CsNa2BiCl6 (R3)

This crystal was built from CsNa2LaI6 (R3) by replacing I by Cl, then replacing La by Bi.

How was it computed?
PBEsol: plane-wave DFT (our DFT code), gave the structure
G0W0@HSE06: many-body GW (VASP), at the PBEsol geometry
PBEsol+SOC: plane-wave DFT (VASP), at the PBEsol geometry

Computing times, on virtual CPUs of a shared AMD EPYC server
Method | k-points | One run
PBEsol (our DFT code) | 5×5×5 | 67 s on 1 CPU
PBEsol+SOC (VASP) | 5×5×5 | not given
r2SCAN (our DFT code) | 5×5×5 | 51 s on 1 CPU
TASK (GPAW) | 5×5×5 | not given
HSE06 (VASP) | 2×2×2 | not given
HISS (our DFT code) | 2×2×2 | 1.9 min on 1 CPU
G0W0@HSE06 (VASP) | 2×2×2 | not given
evGW0@r2SCAN (VASP) | 2×2×2 | not given
G0W0+BSE (VASP) | 3×3×3 | not given
One run is the wall time to compute the 10-atom cell from scratch, at fixed geometry with those k-points, plus any analysis of its bands, orbitals and charges, which differs between methods. Semilocal runs correct the energies, forces and stresses of HSE06 (VASP) and HISS (our DFT code) for a coarse k-mesh, and a single run's time leaves them out. The time of a method with +BSE in its name includes its semilocal bands and screening, but not the run whose gap it borrows.

The G0W0@HSE06 k-mesh misses a band edge, which was reached by a step of 0.13 eV along the PBEsol bands.

Where are the atoms?
The crystal is trigonal (R3). Its primitive cell in fractional coordinates:
a, b, c = 7.776, 7.776, 7.776 Å; α, β, γ = 55.61°, 55.61°, 55.61°
Na 0.7979 0.7979 0.7979
Na 0.2757 0.2757 0.2757
Cl 0.2052 0.5412 0.874
Cl 0.5412 0.874 0.2052
Cl 0.874 0.2052 0.5412
Cl 0.4854 0.0676 0.5932
Cl 0.0676 0.5932 0.4854
Cl 0.5932 0.4854 0.0676
Cs 0.009 0.009 0.009
Bi 0.4723 0.4723 0.4723

What does the calculation predict?
Property | Method and value
Band gap (eV) | PBEsol gives 4.06, G0W0@HSE06 gives 6.63, PBEsol+SOC gives 3.18
Formation energy (eV/atom) | PBEsol gives −1.588
Volume per atom (Å³) | PBEsol gives 29.86
Bulk modulus (GPa) | PBEsol gives 15
Harmonic-mean electron mass (m_e) | PBEsol gives 1.149
Shear modulus (GPa) | PBEsol gives 6

In PBEsol the gap is indirect; the valence edge is mainly Cl p; the conduction edge is mainly Bi p and Cl p. The self-consistent evGW0@r2SCAN in the program VASP gives a band gap of 6.72 eV. The machine-learned potential MACE-MPA-0 disagrees on the volume per atom, giving 32.02 Å³. Excitons were added by the Bethe-Salpeter equation (G0W0+BSE, in VASP), on PBEsol bands moved rigidly to the gap of G0W0@HSE06. In tests, such excitons' binding energies lay up to 35% above those of published calculations. The ions are held still. In a polar crystal their screening weakens the real binding, at times severalfold if it is well under 1 eV. The equation's k-mesh and limited bands can put its refractive index 5% off, or 10% near the absorption edge. Too narrow a borrowed gap puts the excitons too low by as much, and an index too high. In G0W0+BSE, the lowest direct exciton's binding energy is 1.54 eV, the lowest bright exciton's energy is 5.23 eV and the mean refractive index at 589 nm is 1.84. The binding energy counts from the smallest direct gap, and that exciton is bright.

What is known of its stability?
At 0 K, PBEsol finds no imaginary vibration at the zone centre.